Relaxed structures: HfSTe

Sheets with different numbers of (0001) layers were taken from layered HfSTe, stacked as in the bulk. Indices refer to the conventional cell of the ordered crystal (P3m1). Each sheet stands free in vacuum, and its atoms and in-plane lattice relaxed.

A sheet of HfSTe (P3m1), 5 layers, relaxed in PBE+D3(BJ) (VASP):
15
Lattice="3.7394 0 0 -1.8697 3.2384 0 0 0 41.2" pbc="T T F"
Te 0 0 6.495
Hf 1.87 1.079 8.411
S 0 2.159 9.729
Te 0 0 12.751
Hf 1.87 1.079 14.66
S 0 2.159 15.98
Te 0 0 18.986
Hf 1.87 1.079 20.894
S 0 2.159 22.214
Te 0 0 25.221
Hf 1.87 1.079 27.129
S 0 2.159 28.449
Te 0 0 31.469
Hf 1.87 1.079 33.383
S 0 2.159 34.699
